Relaxed structures: MnSn2TaO8

The Mn and Sn atoms of MnSn2TaO8 were arranged in different patterns on the sites that they share. All patterns used one cell of 24 atoms with 6 of these sites, and the atoms and the lattice relaxed.

MnSn2TaO8 (Cmmm), spin-polarized, relaxed in r2SCAN:
{"group": "Cmmm", "cell": {"a": 6.567, "b": 6.686, "c": 6.318}, "sites": [["Mn", "2a", 0, 0, 0], ["O", "4g", 0.2065, 0.5, 0], ["O", "4h", 0.1981, 0.5, 0.5], ["O", "8n", 0, 0.1935, 0.2627], ["Sn", "4l", 0, 0.5, 0.2465], ["Ta", "2d", 0, 0, 0.5]]}

MnSn2TaO8 (Cmmm), spin-polarized, relaxed in PBEsol:
{"group": "Cmmm", "cell": {"a": 6.642, "b": 6.71, "c": 6.243}, "sites": [["Mn", "2a", 0, 0, 0], ["O", "4g", 0.2053, 0.5, 0], ["O", "4h", 0.1988, 0.5, 0.5], ["O", "8n", 0, 0.1902, 0.2583], ["Sn", "4l", 0, 0.5, 0.245], ["Ta", "2d", 0, 0, 0.5]]}

MnSn2TaO8 (Cmm2), spin-polarized, relaxed in r2SCAN:
{"group": "Cmm2", "cell": {"a": 6.603, "b": 6.858, "c": 6.199}, "sites": [["Mn", "2b", 0, 0.5, 0.7487], ["O", "4d", 0.191, 0.5, 0.9896], ["O", "4d", 0.1951, 0.5, 0.5075], ["O", "4e", 0, 0.1903, 0.7391], ["O", "4e", 0, 0.1921, 0.2582], ["Sn", "2a", 0, 0, 0.9992], ["Sn", "2b", 0, 0.5, 0.2493], ["Ta", "2a", 0, 0, 0.5139]]}

MnSn2TaO8 (Cmm2), spin-polarized, relaxed in PBEsol:
{"group": "Cmm2", "cell": {"a": 6.597, "b": 6.826, "c": 6.213}, "sites": [["Mn", "2b", 0, 0.5, 0.7477], ["O", "4d", 0.1902, 0.5, 0.9878], ["O", "4d", 0.195, 0.5, 0.5093], ["O", "4e", 0, 0.1916, 0.2596], ["O", "4e", 0, 0.1934, 0.7386], ["Sn", "2a", 0, 0, 0.9984], ["Sn", "2b", 0, 0.5, 0.2495], ["Ta", "2a", 0, 0, 0.514]]}

MnSn2TaO8 (Immm), spin-polarized, relaxed in PBEsol:
{"group": "Immm", "cell": {"a": 6.6, "b": 6.776, "c": 12.475}, "sites": [["Mn", "4j", 0, 0.5, 0.3795], ["O", "4e", 0.1865, 0.5, 0.5], ["O", "4f", 0.1933, 0.5, 0], ["O", "8l", 0, 0.1921, 0.3698], ["O", "8l", 0, 0.1951, 0.1307], ["O", "8m", 0.1975, 0.5, 0.2583], ["Sn", "2a", 0, 0, 0], ["Sn", "2c", 0, 0, 0.5], ["Sn", "4j", 0, 0.5, 0.1306], ["Ta", "4i", 0, 0, 0.253]]}
